Relaxed structures: SnWO5

A uniaxial stress strained SnWO5 along [100]. Positive strain is tensile. Indices refer to the conventional cell of the ordered crystal (Pmn21). The atoms and the rest of the lattice relaxed, so that the only stress is the imposed one.

SnWO5 (Pmn21), -3% uniaxial strain along [100], relaxed in PBE (VASP):
{"group": "Pmn2_1", "cell": {"a": 3.702, "b": 3.898, "c": 13.924}, "sites": [["O", "2a", 0, 0.4874, 0.1474], ["O", "2a", 0, 0.4956, 0.878], ["O", "2a", 0, 0.9907, 0.0135], ["O", "2a", 0, 0.9956, 0.6663], ["O", "2a", 0, 0.998, 0.2932], ["Sn", "2a", 0, 0.9949, 0.8599], ["W", "2a", 0, 0.9445, 0.1416]]}

SnWO5 (Pmn21), -1.5% uniaxial strain along [100], relaxed in PBE (VASP):
{"group": "Pmn2_1", "cell": {"a": 3.759, "b": 3.896, "c": 13.79}, "sites": [["O", "2a", 0, 0.0051, 0.666], ["O", "2a", 0, 0.4846, 0.1486], ["O", "2a", 0, 0.4953, 0.8753], ["O", "2a", 0, 0.9897, 0.0136], ["O", "2a", 0, 0.9984, 0.2944], ["Sn", "2a", 0, 0.9947, 0.859], ["W", "2a", 0, 0.9427, 0.1431]]}

SnWO5 (Pmn21), +1.5% uniaxial strain along [100], relaxed in PBE (VASP):
{"group": "Pmn2_1", "cell": {"a": 3.874, "b": 3.892, "c": 13.533}, "sites": [["O", "2a", 0, 0.0161, 0.667], ["O", "2a", 0, 0.4818, 0.1503], ["O", "2a", 0, 0.4956, 0.87], ["O", "2a", 0, 0.9892, 0.0136], ["O", "2a", 0, 0.9985, 0.297], ["Sn", "2a", 0, 0.995, 0.8564], ["W", "2a", 0, 0.9413, 0.1457]]}

SnWO5 (Pmn21), +3% uniaxial strain along [100], relaxed in PBE (VASP):
{"group": "Pmn2_1", "cell": {"a": 3.931, "b": 3.888, "c": 13.416}, "sites": [["O", "2a", 0, 0.0193, 0.6681], ["O", "2a", 0, 0.4809, 0.1509], ["O", "2a", 0, 0.4962, 0.8682], ["O", "2a", 0, 0.9894, 0.0135], ["O", "2a", 0, 0.9982, 0.2981], ["Sn", "2a", 0, 0.9956, 0.8545], ["W", "2a", 0, 0.941, 0.1466]]}

SnWO5 (Pmn21), +3% uniaxial strain along [100], other dimensions held, relaxed in PBE (VASP):
{"group": "Pmn2_1", "cell": {"a": 3.931, "b": 3.893, "c": 13.662}, "sites": [["O", "2a", 0, 0.0156, 0.667], ["O", "2a", 0, 0.485, 0.1505], ["O", "2a", 0, 0.4962, 0.8718], ["O", "2a", 0, 0.9903, 0.0144], ["O", "2a", 0, 0.9993, 0.2964], ["Sn", "2a", 0, 0.9957, 0.8546], ["W", "2a", 0, 0.9457, 0.1453]]}
